Relaxed structures from a DFT study of interstitial F in BN (F-43m)

They can include metastable forms, forms that only their symmetry keeps from distorting, and reference structures, such as a clean host or a free molecule. Many lattices were held, and may come from another functional.

A supercell with the defect (32 B, 1 F and 32 N atoms, charge -1), relaxed in r2SCAN:
65
Lattice="0 7.2267 0 -7.2267 0 0 0 0 7.2267" pbc="T T T"
B -5.402 1.824 0.016
B -1.84 1.811 0.002
B -0.002 3.649 0.002
B -5.416 5.387 0.002
B -3.578 7.225 0.002
B -0.016 7.211 0.016
N -2.711 0.902 0.927
N -4.501 2.725 0.921
N -0.904 2.708 0.904
N -6.324 4.516 0.928
N -2.711 4.516 0.907
N -4.518 6.323 0.904
N -0.921 6.306 0.921
N -6.325 0.902 1.063
B -1.811 0.002 1.811
B -3.607 1.806 1.811
B -0.002 1.811 1.84
B -5.421 3.619 1.811
B -1.804 3.612 1.804
B -7.224 5.416 1.811
B -3.614 5.423 1.804
B -5.416 7.225 1.84
N -4.494 0.902 2.711
N -0.928 0.902 2.711
N -6.324 2.732 2.711
N -2.711 2.712 2.711
N -4.515 4.516 2.711
N -0.907 4.516 2.711
N -6.324 6.299 2.711
N -2.711 6.32 2.711
B -3.607 0.002 3.607
B -5.416 1.811 3.578
B -1.811 1.806 3.607
B -7.224 3.619 3.607
B -3.614 3.612 3.614
B -5.421 5.416 3.607
B -1.804 5.423 3.614
B -0.002 7.225 3.578
N -6.324 0.902 4.359
N -2.711 0.902 4.494
N -4.518 2.708 4.518
N -0.921 2.725 4.501
N -6.324 4.516 4.494
N -2.711 4.516 4.515
N -4.501 6.306 4.501
N -0.904 6.323 4.518
B -3.578 1.811 5.416
B -0.016 1.824 5.402
B -5.416 3.649 5.416
B -1.811 3.619 5.42
B -3.607 5.416 5.42
B -0.002 5.387 5.416
B -5.402 7.211 5.402
B -1.84 7.225 5.416
F -6.323 0.903 6.323
N -4.359 0.902 6.324
N -1.063 0.902 6.324
N -2.711 2.732 6.324
N -6.325 2.868 6.324
N -4.494 4.516 6.324
N -0.928 4.516 6.324
N -6.325 6.163 6.324
N -2.711 6.299 6.324
B -3.607 3.619 7.224
B -1.811 5.416 7.224

A supercell with the defect (108 B, 1 F and 108 N atoms, charge -1), relaxed in r2SCAN:
217
Lattice="0 10.84 0 -10.84 0 0 0 0 10.84" pbc="T T T"
B -9.016 1.824 0.017
B -5.414 1.812 0.005
B -1.849 1.809 0.002
B -7.217 3.623 0.003
B -3.619 3.622 -0.001
B -0.002 3.655 0.002
B -9.029 5.426 0.005
B -5.417 5.423 0.001
B -1.815 5.425 -0.001
B -7.218 7.221 -0.001
B -3.616 7.224 0.001
B -0.005 7.22 0.005
B -9.031 8.991 0.002
B -5.415 9.025 -0.001
B -1.816 9.024 0.003
B -7.185 10.838 0.002
B -3.62 10.835 0.005
B -0.017 10.823 0.017
N -6.302 0.904 0.921
N -2.732 0.903 0.921
N -8.109 2.731 0.924
N -4.516 2.715 0.909
N -0.905 2.712 0.905
N -9.936 4.538 0.921
N -6.316 4.524 0.908
N -2.714 4.52 0.906
N -8.125 6.324 0.909
N -4.517 6.323 0.906
N -0.909 6.322 0.909
N -9.937 8.108 0.921
N -6.32 8.127 0.906
N -2.717 8.123 0.907
N -8.128 9.935 0.905
N -4.518 9.931 0.909
N -0.924 9.916 0.924
N -9.936 0.904 1.068
B -5.415 0.001 1.815
B -7.217 1.81 1.816
B -3.619 1.806 1.815
B -0.002 1.809 1.849
B -9.03 3.623 1.816
B -5.418 3.616 1.809
B -1.804 3.611 1.804
B -7.224 5.422 1.809
B -3.613 5.42 1.808
B 0.001 5.425 1.815
B -9.034 7.221 1.815
B -5.42 7.227 1.808
B -1.809 7.225 1.809
B -7.229 9.036 1.804
B -3.615 9.031 1.809
B -0.003 9.024 1.816
B -9.031 10.838 1.849
B -1.816 10.837 1.816
N -8.112 0.904 2.732
N -4.517 0.903 2.719
N -0.921 0.903 2.732
N -9.936 2.728 2.732
N -6.316 2.714 2.717
N -2.714 2.712 2.713
N -8.126 4.524 2.717
N -4.516 4.519 2.713
N -0.906 4.52 2.713
N -9.937 6.323 2.719
N -6.321 6.324 2.713
N -2.713 6.323 2.713
N -8.128 8.126 2.713
N -4.518 8.127 2.713
N -0.908 8.123 2.717
N -9.937 9.919 2.732
N -6.32 9.934 2.713
N -2.717 9.932 2.717
B -7.218 0.001 3.619
B -3.616 -0.001 3.616
B -9.028 1.812 3.62
B -5.417 1.808 3.616
B -1.815 1.806 3.618
B -7.224 3.616 3.615
B -3.613 3.615 3.613
B 0.001 3.622 3.619
B -9.032 5.423 3.616
B -5.419 5.421 3.614
B -1.808 5.42 3.613
B -7.225 7.227 3.613
B -3.614 7.226 3.614
B -0.001 7.224 3.616
B -9.034 9.025 3.618
B -5.42 9.032 3.613
B -1.809 9.031 3.615
B -0.005 10.835 3.62
N -9.937 0.903 4.517
N -6.314 0.903 4.517
N -2.719 0.903 4.517
N -8.125 2.715 4.518
N -4.517 2.713 4.517
N -0.909 2.715 4.516
N -9.937 4.526 4.517
N -6.321 4.519 4.517
N -2.713 4.519 4.516
N -8.127 6.323 4.517
N -4.517 6.323 4.517
N -0.907 6.323 4.517
N -9.937 8.121 4.517
N -6.321 8.127 4.516
N -2.713 8.127 4.517
N -8.125 9.931 4.516
N -4.517 9.934 4.517
N -0.909 9.931 4.518
B -5.417 -0.001 5.417
B -1.815 0.001 5.415
B -7.218 1.806 5.415
B -3.616 1.808 5.417
B -0.005 1.812 5.414
B -9.034 3.622 5.415
B -5.42 3.615 5.42
B -1.809 3.616 5.418
B -7.225 5.42 5.42
B -3.614 5.421 5.419
B -0.001 5.423 5.417
B -9.032 7.224 5.417
B -5.419 7.226 5.419
B -1.808 7.227 5.42
B -7.224 9.031 5.418
B -3.613 9.032 5.42
B 0.001 9.025 5.415
B -9.029 10.835 5.414
N -8.112 0.903 6.302
N -4.517 0.903 6.314
N -0.921 0.904 6.302
N -9.937 2.728 6.302
N -6.32 2.712 6.32
N -2.717 2.714 6.316
N -8.128 4.52 6.32
N -4.518 4.519 6.321
N -0.908 4.524 6.316
N -9.937 6.323 6.314
N -6.321 6.322 6.321
N -2.713 6.324 6.321
N -8.126 8.123 6.316
N -4.516 8.127 6.321
N -0.906 8.127 6.32
N -9.936 9.919 6.302
N -6.316 9.932 6.316
N -2.714 9.934 6.32
B -3.619 0.001 7.218
B -9.031 1.809 7.185
B -5.415 1.806 7.218
B -1.816 1.81 7.217
B -7.229 3.611 7.229
B -3.616 3.616 7.224
B -0.003 3.623 7.217
B -9.034 5.425 7.218
B -5.42 5.42 7.225
B -1.809 5.422 7.224
B -7.224 7.224 7.224
B -3.613 7.227 7.225
B 0.001 7.221 7.218
B -9.03 9.024 7.217
B -5.418 9.031 7.224
B -1.804 9.036 7.229
B -7.217 10.837 7.217
B -0.002 10.838 7.185
N -9.937 0.903 7.967
N -6.302 0.903 8.112
N -2.732 0.904 8.112
N -8.128 2.712 8.128
N -4.518 2.715 8.125
N -0.924 2.731 8.109
N -9.937 4.538 8.112
N -6.32 4.52 8.128
N -2.717 4.524 8.126
N -8.125 6.322 8.125
N -4.517 6.323 8.127
N -0.909 6.324 8.125
N -9.936 8.108 8.112
N -6.316 8.123 8.126
N -2.714 8.126 8.128
N -8.109 9.916 8.109
N -4.516 9.931 8.125
N -0.905 9.935 8.128
B -7.185 1.809 9.031
B -3.62 1.812 9.028
B -0.018 1.824 9.016
B -5.415 3.622 9.034
B -1.816 3.623 9.03
B -9.031 3.655 9.031
B -7.218 5.425 9.034
B -3.616 5.423 9.032
B -0.005 5.426 9.028
B -9.028 7.22 9.028
B -5.417 7.224 9.032
B -1.815 7.221 9.034
B -7.217 9.024 9.03
B -3.619 9.025 9.034
B -0.002 8.991 9.031
B -9.016 10.823 9.016
B -5.414 10.835 9.028
B -1.849 10.838 9.031
F -9.938 0.902 9.938
N -7.967 0.903 9.937
N -4.517 0.903 9.937
N -1.069 0.904 9.936
N -6.302 2.728 9.937
N -2.732 2.728 9.936
N -9.937 2.873 9.937
N -8.112 4.538 9.937
N -4.517 4.526 9.937
N -0.921 4.538 9.936
N -9.937 6.323 9.937
N -6.314 6.323 9.937
N -2.719 6.323 9.937
N -8.112 8.108 9.936
N -4.517 8.121 9.937
N -0.921 8.108 9.937
N -9.936 9.772 9.936
N -6.302 9.919 9.936
N -2.732 9.919 9.937

A supercell with the defect (32 B, 1 F and 32 N atoms, charge -1), relaxed in HSE06 with r2SCAN's correction to the forces for the k-mesh:
65
Lattice="0 7.1949 0 -7.1949 0 0 0 0 7.1949" pbc="T T T"
B -5.379 1.816 0.015
B -1.833 1.804 0.003
B -0.003 3.633 0.003
B -5.391 5.362 0.003
B -3.562 7.192 0.003
B -0.015 7.179 0.015
N -2.699 0.898 0.923
N -4.481 2.714 0.917
N -0.9 2.697 0.9
N -6.297 4.496 0.923
N -2.699 4.496 0.903
N -4.498 6.295 0.9
N -0.917 6.278 0.917
N -6.297 0.898 1.057
B -1.803 0.002 1.802
B -3.592 1.799 1.802
B -0.003 1.804 1.832
B -5.396 3.603 1.802
B -1.796 3.597 1.796
B -7.193 5.392 1.803
B -3.598 5.399 1.796
B -5.391 7.192 1.832
N -4.475 0.898 2.699
N -0.923 0.898 2.699
N -6.297 2.72 2.699
N -2.699 2.7 2.699
N -4.495 4.496 2.699
N -0.903 4.496 2.699
N -6.297 6.272 2.699
N -2.699 6.292 2.699
B -3.592 0.002 3.591
B -5.391 1.804 3.562
B -1.803 1.799 3.591
B -7.193 3.603 3.591
B -3.598 3.597 3.598
B -5.396 5.392 3.591
B -1.796 5.399 3.598
B -0.003 7.192 3.562
N -6.296 0.899 4.341
N -2.699 0.898 4.474
N -4.498 2.697 4.498
N -0.917 2.714 4.481
N -6.297 4.496 4.474
N -2.699 4.496 4.495
N -4.481 6.278 4.481
N -0.9 6.295 4.498
B -3.562 1.804 5.391
B -0.016 1.816 5.379
B -5.391 3.633 5.391
B -1.803 3.603 5.396
B -3.592 5.392 5.396
B -0.003 5.362 5.391
B -5.379 7.18 5.379
B -1.833 7.192 5.391
F -6.296 0.899 6.296
N -4.342 0.899 6.296
N -1.057 0.898 6.296
N -2.699 2.72 6.296
N -6.296 2.853 6.296
N -4.475 4.496 6.296
N -0.923 4.496 6.296
N -6.297 6.138 6.296
N -2.699 6.272 6.296
B -3.592 3.603 7.193
B -1.803 5.392 7.193

A supercell with the defect (32 B, 1 F and 32 N atoms, charge -1), relaxed in PBEsol with r2SCAN's correction to the forces for the k-mesh:
65
Lattice="0 7.2134 0 -7.2134 0 0 0 0 7.2134" pbc="T T T"
B -5.391 1.822 0.017
B -1.838 1.809 0.003
B -0.004 3.643 0.003
B -5.405 5.376 0.003
B -3.571 7.21 0.003
B -0.017 7.196 0.017
N -2.706 0.901 0.926
N -4.492 2.721 0.92
N -0.903 2.704 0.902
N -6.313 4.507 0.926
N -2.706 4.507 0.905
N -4.51 6.311 0.902
N -0.92 6.293 0.92
N -6.313 0.9 1.062
B -1.808 0.002 1.807
B -3.601 1.803 1.807
B -0.004 1.809 1.837
B -5.41 3.613 1.807
B -1.801 3.606 1.801
B -7.212 5.406 1.807
B -3.607 5.413 1.801
B -5.405 7.21 1.837
N -4.486 0.901 2.706
N -0.926 0.901 2.706
N -6.313 2.728 2.706
N -2.706 2.707 2.706
N -4.507 4.507 2.706
N -0.906 4.507 2.706
N -6.313 6.287 2.706
N -2.706 6.308 2.706
B -3.601 0.002 3.6
B -5.405 1.809 3.57
B -1.808 1.803 3.6
B -7.212 3.613 3.6
B -3.607 3.606 3.607
B -5.41 5.406 3.6
B -1.801 5.413 3.607
B -0.004 7.21 3.57
N -6.313 0.901 4.35
N -2.706 0.901 4.486
N -4.51 2.704 4.509
N -0.92 2.721 4.492
N -6.313 4.507 4.486
N -2.706 4.507 4.506
N -4.492 6.293 4.492
N -0.903 6.311 4.509
B -3.571 1.809 5.404
B -0.017 1.823 5.391
B -5.405 3.643 5.404
B -1.808 3.613 5.41
B -3.601 5.406 5.41
B -0.004 5.376 5.404
B -5.391 7.196 5.391
B -1.838 7.21 5.404
F -6.312 0.902 6.311
N -4.35 0.901 6.313
N -1.062 0.901 6.313
N -2.706 2.728 6.313
N -6.313 2.863 6.313
N -4.486 4.507 6.313
N -0.926 4.507 6.313
N -6.313 6.152 6.313
N -2.706 6.287 6.313
B -3.601 3.613 7.211
B -1.808 5.406 7.211
